Orthorhombic MgZn3Cl8 from first principles

MgZn3Cl8 was modelled from MgF2 (P42/mnm) by replacing 75% of the Mg by Zn in an ordered pattern, then replacing F by Cl.

We optimised the atoms and lattice with plane-wave r2SCAN in VASP, keeping the symmetry. We then ran the hybrid HSE06@PBE (GPAW) on the result. For comparison we relaxed it with PBEsol (GPAW).

Computing times, on virtual CPUs of a shared Intel Xeon server
Method | k-points | One run
r2SCAN (VASP) | 5×5×5 | not given
r2SCAN (GPAW) | 5×5×5 | 17 min on 8 CPUs
PBEsol (GPAW) | 5×5×5 | 3.7 min on 4 CPUs
HSE06@PBE (GPAW) | 3×3×3 | 4.8 min on 4 CPUs
One run is the wall time to compute the 12-atom cell from scratch, at fixed geometry with those k-points, plus any analysis of its bands, orbitals and charges, which differs between methods.

A machine-learned potential finds that this structure, once disturbed, distorts and gains at least 71 meV per atom.

The crystal is orthorhombic (Immm). Its primitive cell in extended XYZ format, in Å:
12
Lattice="5.9478 -0.0053 3.598 -0.0053 5.9478 3.598 0.0053 -5.9478 3.598" pbc="T T T"
Cl 4.115 -1.838 3.598
Cl 4.123 -1.83 7.196
Cl 4.789 1.153 9.025
Cl 4.789 1.153 5.367
Cl 1.838 -4.115 3.598
Cl 1.825 1.825 3.598
Cl 1.158 -1.158 5.427
Cl 1.158 -1.158 1.769
Zn 2.977 -2.977 5.398
Zn 2.971 2.971 5.396
Zn 0 0 0
Mg 0 0 3.598

Band gap (eV): r2SCAN gives 3.71, HSE06@PBE gives 4.40, PBEsol gives 2.95
Formation energy (eV/atom): r2SCAN gives −1.485, PBEsol gives −1.304
Volume per atom (Å³): r2SCAN gives 21.21, PBEsol gives 20.76
Harmonic-mean electron mass (m_e): r2SCAN gives 0.392
Harmonic-mean hole mass (m_e): r2SCAN gives 1.46

In r2SCAN the gap is direct; the valence edge is mainly Cl p; the conduction edge is mainly Zn s.

At 0 K, PBEsol finds no imaginary vibration at the zone centre, though the machine-learned potential PET-MAD-S 1.6+D3(BJ) finds a vibration that is very soft or unstable.